Computed properties of Ta5BSn3 (P63/mcm)

This crystal was derived from Zr5BSn3 (P63/mcm) by replacing Zr by Ta.

How was it computed?
Structure relaxed by r2SCAN in the program VASP. Relaxed separately: PBEsol (Quantum ESPRESSO) and the machine-learned potential SevenNet-0.

Computing times, on virtual CPUs of a shared Intel Xeon server
Method | k-points | One run
r2SCAN (VASP) | 4×4×5 | not given
r2SCAN (GPAW) | 4×4×5 | 13 min on 8 CPUs
PBEsol (Quantum ESPRESSO) | 4×4×5 | not given
rMS-RPBEl (VASP) | 4×4×5 | not given
SevenNet-0 | n/a | under 1 s on 1 CPU
One run is the wall time to compute the 18-atom cell from scratch, at fixed geometry with those k-points, plus any analysis of its bands, orbitals and charges, which differs between methods.

The density of states is a broadened average over interpolated bands, and can be 20% or more from the value at the Fermi level itself.

Where are the atoms?
The crystal is hexagonal (P63/mcm). Its primitive cell in POSCAR format:
Ta5BSn3
1.0
7.0584 4.0752 0
-7.0584 4.0752 0
0 0 5.462
B Ta Sn
2 10 6
Direct
0 0 0
0 0 0.5
0.3333 0.6667 0
0.6667 0.3333 0
0.6667 0.3333 0.5
0.3333 0.6667 0.5
0.2313 0 0.25
0.7687 0 0.75
0.2313 0.2313 0.75
0.7687 0.7687 0.25
0 0.2313 0.25
0 0.7687 0.75
0.5978 0 0.25
0.4022 0 0.75
0.5978 0.5978 0.75
0.4022 0.4022 0.25
0 0.5978 0.25
0 0.4022 0.75

What does the calculation predict?
Method | Formation energy (eV/atom) | Volume per atom (Å³) | Bulk modulus (GPa) | Density of states within 0.4 eV of E_F (states/eV per atom)
r2SCAN | −0.118 | 17.46 | n/a | 0.51
PBEsol | −0.164 | 17.12 | n/a | 0.52
SevenNet-0 | −0.143 | 17.94 | 126 | n/a

It has no band gap in r2SCAN, and the states at the Fermi level are mainly Ta d.

What is known of its stability?
At 0 K, SevenNet-0 finds no imaginary vibration in a supercell of 36 atoms.